Relaxed structures: VO2

Hydrostatic pressure was applied to VO2. The atoms and the lattice relaxed at each pressure.

VO2 (I4/m), spin-polarized, relaxed in PBE:
{"group": "I4/m", "cell": {"a": 10.118, "c": 2.846}, "sites": [["O", "8h", 0.0435, 0.662, 0.5], ["O", "8h", 0.1568, 0.2028, 0], ["V", "8h", 0.1369, 0.3221, 0.5]]}

VO2 (I4/m), at 5 GPa, spin-polarized, relaxed in PBE:
{"group": "I4/m", "cell": {"a": 9.926, "c": 2.822}, "sites": [["O", "8h", 0.0455, 0.662, 0.5], ["O", "8h", 0.1557, 0.1963, 0], ["V", "8h", 0.1361, 0.3189, 0.5]]}

VO2 (I4/m), at 10 GPa, spin-polarized, relaxed in PBE:
{"group": "I4/m", "cell": {"a": 9.758, "c": 2.805}, "sites": [["O", "8h", 0.0473, 0.3385, 0.5], ["O", "8h", 0.1544, 0.8091, 0], ["V", "8h", 0.1353, 0.684, 0.5]]}

VO2 (I4/m), at 15 GPa, spin-polarized, relaxed in PBE:
{"group": "I4/m", "cell": {"a": 9.598, "c": 2.793}, "sites": [["O", "8h", 0.0487, 0.6605, 0.5], ["O", "8h", 0.1525, 0.1859, 0], ["V", "8h", 0.1352, 0.3135, 0.5]]}
